Tetragonal MoCo3Ni2Pt2 from first principles

MoCo3Ni2Pt2 was built from MoCo3Ni4 (I4/mmm) by making a 2 + 2 superlattice of Ni and Pt (001) planes.

VASP relaxed the cell in r2SCAN, with PBE PAW potentials (Co, Ni, Mo_sv, Pt), a 450 eV cutoff, Gaussian smearing of 0.1 eV. A copy was also relaxed with PBEsol (VASP) and the machine-learned potential PET-OMat-S.

Computing times, on virtual CPUs of a shared AMD EPYC server
Method | k-points | One run
r2SCAN (VASP) | 10×10×2 | not given
PBEsol (VASP) | 10×10×2 | not given
PET-OMat-S | n/a | under 1 s on 1 CPU
PBEsol+DMFT (w2dynamics) | 10×10×2 | 17 min on 16 CPUs
One run is the wall time to compute the 16-atom cell from scratch, at fixed geometry with those k-points, plus any analysis of its bands, orbitals and charges, which differs between methods. DMFT's k-points and times are for primitive cells, which can have fewer atoms, and one run covers its bands and all the iterations of its loop.

r2SCAN tends to overstate a metal's moments. Bulk MoCo3Ni2Pt2 (2 + 2 superlattice) was computed with parallel spins. At its relaxed geometry under PBEsol, one antiparallel start ends about 170 meV per magnetic atom higher, and no other order was tried. That test may not hold for r2SCAN, which finds much larger moments.

Property | Method and value
Formation energy (eV/atom) | r2SCAN gives −0.031, PBEsol gives −0.027, PET-OMat-S gives −0.030
Spin moment per atom (μB) | r2SCAN gives 0.86, PBEsol gives 0.54
Volume per atom (Å³) | r2SCAN gives 12.64, PBEsol gives 12.17, PET-OMat-S gives 12.60
Bulk modulus (GPa) | PET-OMat-S gives 169

It has no band gap in r2SCAN, and the states at the Fermi level are mainly Co d and Ni d. Dynamical mean-field theory (PBEsol+DMFT in w2dynamics; U = 7.3 eV and J = 0.88 eV on Co d; U = 3.2 eV and J = 0.53 eV on Mo d; U = 8.5 eV and J = 0.93 eV on Ni d) describes the paramagnet at 600 K. Such results depend on U and J. The paramagnet is a metal whose quasiparticles are damped, so its mass enhancement is rough. It has a mass enhancement of 3.5 and unscreened d moments of up to 1.5 μB.

At 0 K, PET-OMat-S finds no imaginary vibration in a supercell of 64 atoms.

The crystal is tetragonal (P4/nmm). Its primitive cell in POSCAR format:
MoCo3Ni2Pt2
1.0
3.725 0 0
0 3.725 0
0 0 14.5793
Co Pt Ni Mo
6 4 4 2
Direct
0.5 0.5 0.9827
0 0 0.5173
0 0 0.2521
0.5 0.5 0.7516
0.5 0.5 0.2479
0 0 0.7484
0 0.5 0.1167
0.5 0 0.3833
0.5 0 0.1167
0 0.5 0.3833
0.5 0 0.6359
0 0.5 0.8641
0 0.5 0.6359
0.5 0 0.8641
0 0 0.9808
0.5 0.5 0.5192